Relaxed structures: TaW5Mo2

One point defect at a time was put into TaW5Mo2: W-on-Mo antisite; Ta vacancy; W vacancy (next to 8 W). The perfect cell has 32 atoms. Its lattice was held, and the atoms relaxed.

TaW5Mo2 (I4/mmm), relaxed in PBEsol:
{"group": "I4/mmm", "cell": {"a": 6.322, "c": 6.322}, "sites": [["Mo", "4c", 0, 0.5, 0], ["Ta", "2a", 0, 0, 0], ["W", "2b", 0, 0, 0.5], ["W", "8f", 0.25, 0.25, 0.25]]}

A neutral W-on-Mo antisite in TaW5Mo2 (I4/mmm), 32-atom cell, relaxed in r2SCAN:
{"group": "Fmmm", "cell": {"a": 12.711, "b": 12.711, "c": 12.712}, "sites": [["Mo", "4a", 0, 0, 0], ["Mo", "8e", 0.25, 0.25, 0], ["Mo", "8f", 0.25, 0.25, 0.25], ["Mo", "8i", 0, 0, 0.2501], ["Ta", "8d", 0.25, 0, 0.25], ["Ta", "8h", 0, 0.2499, 0.5], ["W", "4b", 0, 0, 0.5], ["W", "8c", 0, 0.25, 0.25], ["W", "8g", 0.2499, 0, 0.5], ["W", "32p", 0.125, 0.125, 0.125], ["W", "32p", 0.1251, 0.1251, 0.3749]]}

A neutral W-on-Mo antisite in TaW5Mo2 (I4/mmm), 32-atom cell, relaxed in PBEsol:
{"group": "Fmmm", "cell": {"a": 12.643, "b": 12.643, "c": 12.644}, "sites": [["Mo", "4a", 0, 0, 0], ["Mo", "8e", 0.25, 0.25, 0], ["Mo", "8f", 0.25, 0.25, 0.25], ["Mo", "8i", 0, 0, 0.25], ["Ta", "8d", 0.25, 0, 0.25], ["Ta", "8h", 0, 0.2499, 0.5], ["W", "4b", 0, 0, 0.5], ["W", "8c", 0, 0.25, 0.25], ["W", "8g", 0.25, 0, 0.5], ["W", "32p", 0.125, 0.125, 0.125], ["W", "32p", 0.1251, 0.1251, 0.3749]]}

A neutral Ta vacancy in TaW5Mo2 (I4/mmm), 32-atom cell, relaxed in r2SCAN:
{"group": "I4/mmm", "cell": {"a": 8.988, "c": 12.712}, "sites": [["Mo", "8f", 0.25, 0.25, 0.25], ["Mo", "8h", 0.248, 0.248, 0], ["Ta", "2b", 0, 0, 0.5], ["Ta", "4d", 0, 0.5, 0.25], ["W", "4c", 0, 0.5, 0], ["W", "4e", 0, 0, 0.2483], ["W", "16n", 0, 0.2457, 0.1228], ["W", "16n", 0, 0.2507, 0.3746]]}

A neutral Ta vacancy in TaW5Mo2 (I4/mmm), 32-atom cell, relaxed in PBEsol:
{"group": "I4/mmm", "cell": {"a": 8.94, "c": 12.644}, "sites": [["Mo", "8f", 0.25, 0.25, 0.25], ["Mo", "8h", 0.2481, 0.2481, 0], ["Ta", "2b", 0, 0, 0.5], ["Ta", "4d", 0, 0.5, 0.25], ["W", "4c", 0, 0.5, 0], ["W", "4e", 0, 0, 0.2483], ["W", "16n", 0, 0.2459, 0.1228], ["W", "16n", 0, 0.2505, 0.3746]]}

A neutral W vacancy (next to 8 W) in TaW5Mo2 (I4/mmm), 32-atom cell, relaxed in r2SCAN:
{"group": "I4/mmm", "cell": {"a": 8.988, "c": 12.712}, "sites": [["Mo", "8f", 0.25, 0.25, 0.25], ["Mo", "8h", 0.2481, 0.2481, 0], ["Ta", "4c", 0, 0.5, 0], ["Ta", "4e", 0, 0, 0.2485], ["W", "2b", 0, 0, 0.5], ["W", "4d", 0, 0.5, 0.25], ["W", "16n", 0, 0.2483, 0.1234], ["W", "16n", 0, 0.2496, 0.3746]]}

A neutral W vacancy (next to 8 W) in TaW5Mo2 (I4/mmm), 32-atom cell, relaxed in PBEsol:
{"group": "I4/mmm", "cell": {"a": 8.94, "c": 12.644}, "sites": [["Mo", "8f", 0.25, 0.25, 0.25], ["Mo", "8h", 0.2481, 0.2481, 0], ["Ta", "4c", 0, 0.5, 0], ["Ta", "4e", 0, 0, 0.2484], ["W", "2b", 0, 0, 0.5], ["W", "4d", 0, 0.5, 0.25], ["W", "16n", 0, 0.2482, 0.1234], ["W", "16n", 0, 0.2495, 0.3747]]}
